Relaxed structures: Fe4AsP

In Fe4AsP, every As atom was replaced by Sb or Bi. Each began in the structure of Fe4AsP, and the atoms and the lattice relaxed within its symmetry.

Fe4AsP (P4mm), spin-polarized, relaxed in PBE (VASP):
{"group": "P4mm", "cell": {"a": 3.552, "c": 5.744}, "sites": [["As", "1a", 0, 0, 0.2593], ["Fe", "1a", 0, 0, 0.6657], ["Fe", "1b", 0.5, 0.5, 0.3538], ["Fe", "2c", 0, 0.5, 0.9875], ["P", "1b", 0.5, 0.5, 0.7463]]}

Fe4SbP (P4mm), held on the lattice of Fe4AsP, spin-polarized, relaxed in PBE (VASP):
{"group": "P4mm", "cell": {"a": 3.552, "c": 5.744}, "sites": [["Fe", "1a", 0, 0, 0.6881], ["Fe", "1b", 0.5, 0.5, 0.3571], ["Fe", "2c", 0, 0.5, 0.9728], ["P", "1b", 0.5, 0.5, 0.737], ["Sb", "1a", 0, 0, 0.2721]]}
